Relaxed structures: In4PAsSb2

Films of In4PAsSb2 with (11-20) faces were cut to different thicknesses. Each has the bulk's composition, and bare surfaces. Indices refer to the conventional cell of the ordered crystal (P3m1). The in-plane lattice was held at the bulk's, and all atoms relaxed.

The (11-20) surface of In4PAsSb2 (P3m1), 4.4 Å film, relaxed in r2SCAN:
16
Lattice="14.6153 0 0 0 7.6749 0 0 0 15.2067" pbc="T T F"
Sb 9.988 1.236 6.043
Sb 6.218 6.394 6.066
As 2.536 1.139 6.35
P 13.599 6.569 6.531
In 7.446 0.968 7.21
In 3.679 6.636 7.234
In 0.123 0.995 7.299
In 11.233 6.762 7.34
In 11.233 2.925 7.867
In 0.123 4.832 7.907
In 3.679 2.799 7.973
In 7.446 4.806 7.997
P 13.599 2.731 8.675
As 2.536 4.977 8.857
Sb 6.218 2.556 9.141
Sb 9.988 5.073 9.164

The (11-20) surface of In4PAsSb2 (P3m1), 4.4 Å film, relaxed in PBEsol:
16
Lattice="14.5144 0 0 0 7.6399 0 0 0 15.2067" pbc="T T F"
Sb 9.916 1.208 6.043
Sb 6.171 6.391 6.06
As 2.52 1.122 6.328
P 13.507 6.547 6.511
In 7.397 0.973 7.238
In 0.122 1 7.308
In 3.652 6.598 7.253
In 11.158 6.72 7.357
In 11.158 2.9 7.85
In 0.122 4.82 7.899
In 3.652 2.779 7.954
In 7.397 4.793 7.969
P 13.507 2.727 8.696
As 2.52 4.942 8.879
Sb 6.171 2.571 9.146
Sb 9.916 5.028 9.163

The (11-20) surface of In4PAsSb2 (P3m1), 6.6 Å film, relaxed in r2SCAN:
24
Lattice="14.6153 0 0 0 7.6749 0 0 0 17.4135" pbc="T T F"
Sb 10.164 1.508 6.108
Sb 6.268 6.144 6.107
As 2.584 1.432 6.351
P 13.753 6.324 6.481
In 7.514 0.873 6.804
In 3.655 6.785 6.929
In 11.322 6.776 6.875
In 0.13 0.905 7.02
In 11.038 2.393 8.707
In 3.312 2.487 8.707
Sb 6.216 2.533 8.707
P 13.665 2.58 8.707
As 2.542 5.11 8.707
Sb 9.996 5.076 8.707
In 14.432 5.172 8.707
In 7.101 5.254 8.707
In 0.13 0.905 10.394
In 3.655 6.785 10.485
In 11.322 6.776 10.539
In 7.514 0.873 10.61
P 13.753 6.324 10.933
As 2.584 1.432 11.063
Sb 10.164 1.508 11.305
Sb 6.268 6.144 11.306

The (11-20) surface of In4PAsSb2 (P3m1), 6.6 Å film, relaxed in PBEsol:
24
Lattice="14.5144 0 0 0 7.6399 0 0 0 17.4135" pbc="T T F"
Sb 10.092 1.503 6.118
Sb 6.228 6.113 6.115
As 2.573 1.434 6.344
P 13.662 6.29 6.476
In 7.461 0.865 6.837
In 11.242 6.75 6.905
In 0.132 0.897 7.038
In 3.632 6.759 6.952
In 10.967 2.351 8.707
In 3.278 2.459 8.707
Sb 6.164 2.541 8.707
P 13.573 2.577 8.707
Sb 9.924 5.029 8.707
As 2.518 5.079 8.707
In 14.321 5.164 8.707
In 7.052 5.256 8.707
In 0.132 0.897 10.375
In 11.242 6.75 10.508
In 3.632 6.759 10.461
In 7.461 0.865 10.576
P 13.662 6.29 10.937
As 2.573 1.434 11.07
Sb 10.092 1.503 11.295
Sb 6.228 6.113 11.299

The (11-20) surface of In4PAsSb2 (P3m1), 8.8 Å film, relaxed in r2SCAN:
32
Lattice="14.6153 0 0 0 7.6749 0 0 0 19.6202" pbc="T T F"
Sb 10.158 1.445 5.991
Sb 6.248 6.2 6.024
As 2.608 1.369 6.402
P 13.779 6.389 6.568
In 7.544 0.851 6.859
In 11.357 6.827 6.991
In 3.7 6.767 7.081
In 0.2 0.912 7.227
In 11.076 2.469 8.488
In 7.209 5.191 8.498
In 3.397 2.524 8.642
Sb 6.265 2.539 8.714
Sb 10.055 5.097 8.746
In 14.453 5.138 8.687
P 13.667 2.597 8.761
As 2.542 5.084 8.76
As 2.542 1.246 10.86
Sb 10.055 1.26 10.874
In 14.453 1.3 10.933
Sb 6.265 6.377 10.906
P 13.667 6.435 10.859
In 3.397 6.362 10.978
In 7.209 1.354 11.122
In 11.076 6.306 11.133
In 0.2 4.749 12.394
In 3.7 2.93 12.54
In 11.357 2.99 12.629
In 7.544 4.689 12.762
P 13.779 2.552 13.052
As 2.608 5.206 13.219
Sb 6.248 2.362 13.596
Sb 10.158 5.283 13.63

The (11-20) surface of In4PAsSb2 (P3m1), 8.8 Å film, relaxed in PBEsol:
32
Lattice="14.5144 0 0 0 7.6399 0 0 0 19.6202" pbc="T T F"
Sb 10.079 1.434 5.998
Sb 6.203 6.17 6.033
As 2.602 1.368 6.405
P 13.689 6.361 6.578
In 7.492 0.836 6.9
In 11.28 6.809 7.037
In 3.68 6.74 7.116
In 0.209 0.906 7.258
In 10.996 2.442 8.483
In 7.162 5.183 8.5
In 3.374 2.502 8.654
Sb 6.223 2.54 8.729
In 14.34 5.123 8.702
P 13.568 2.594 8.765
As 2.517 5.049 8.768
Sb 9.987 5.062 8.765
As 2.517 1.229 10.852
Sb 9.987 1.242 10.855
In 14.34 1.303 10.918
Sb 6.223 6.36 10.891
P 13.568 6.414 10.855
In 3.374 6.322 10.966
In 7.162 1.363 11.12
In 10.996 6.262 11.137
In 0.209 4.726 12.362
In 3.68 2.92 12.505
In 11.28 2.989 12.583
In 7.492 4.655 12.72
P 13.689 2.541 13.042
As 2.602 5.187 13.215
Sb 6.203 2.35 13.587
Sb 10.079 5.253 13.622

The (11-20) surface of In4PAsSb2 (P3m1), 11.0 Å film, relaxed in r2SCAN:
40
Lattice="14.6153 0 0 0 7.6749 0 0 0 21.827" pbc="T T F"
Sb 10.199 1.473 6
Sb 6.256 6.179 6.022
As 2.622 1.395 6.44
P 13.826 6.373 6.615
In 7.568 0.842 6.785
In 11.395 6.828 6.919
In 3.718 6.786 7.071
In 0.225 0.904 7.257
In 11.1 2.461 8.526
In 7.205 5.196 8.516
Sb 6.266 2.546 8.603
Sb 10.054 5.081 8.613
In 3.404 2.521 8.704
As 2.56 5.08 8.744
P 13.685 2.607 8.789
In 14.484 5.144 8.766
As 2.528 1.277 10.913
In 7.283 1.303 10.913
Sb 10.117 1.29 10.913
In 14.441 1.291 10.913
In 11.113 6.336 10.913
In 3.387 6.393 10.913
Sb 6.249 6.366 10.913
P 13.703 6.407 10.913
P 13.685 2.607 13.038
In 3.404 2.521 13.123
As 2.56 5.08 13.082
In 14.484 5.144 13.061
Sb 6.266 2.546 13.224
Sb 10.054 5.081 13.214
In 11.1 2.461 13.301
In 7.205 5.196 13.311
In 0.225 0.904 14.57
In 3.718 6.786 14.755
In 11.395 6.828 14.908
In 7.568 0.842 15.042
P 13.826 6.373 15.212
As 2.622 1.395 15.387
Sb 10.199 1.473 15.827
Sb 6.256 6.179 15.805

The (11-20) surface of In4PAsSb2 (P3m1), 11.0 Å film, relaxed in PBEsol:
40
Lattice="14.5144 0 0 0 7.6399 0 0 0 21.827" pbc="T T F"
Sb 10.122 1.469 6.022
Sb 6.214 6.145 6.044
As 2.615 1.395 6.448
P 13.738 6.343 6.628
In 7.517 0.825 6.831
In 11.318 6.81 6.963
In 3.7 6.762 7.111
In 0.234 0.897 7.296
In 11.023 2.435 8.536
In 7.156 5.187 8.532
Sb 6.223 2.546 8.616
Sb 9.985 5.047 8.627
In 3.381 2.499 8.718
P 13.59 2.603 8.802
As 2.539 5.047 8.754
In 14.376 5.127 8.78
As 2.503 1.265 10.913
In 7.231 1.304 10.913
Sb 10.047 1.279 10.913
In 14.328 1.286 10.913
Sb 6.2 6.346 10.913
In 11.032 6.301 10.913
In 3.354 6.359 10.913
P 13.606 6.383 10.913
P 13.59 2.603 13.025
In 14.376 5.127 13.047
In 3.381 2.499 13.109
As 2.539 5.047 13.073
Sb 6.223 2.546 13.211
Sb 9.985 5.047 13.2
In 11.023 2.435 13.291
In 7.156 5.187 13.294
In 0.234 0.897 14.531
In 3.7 6.762 14.716
In 11.318 6.81 14.864
In 7.517 0.825 14.996
P 13.738 6.343 15.199
As 2.615 1.395 15.379
Sb 10.122 1.469 15.805
Sb 6.214 6.145 15.783
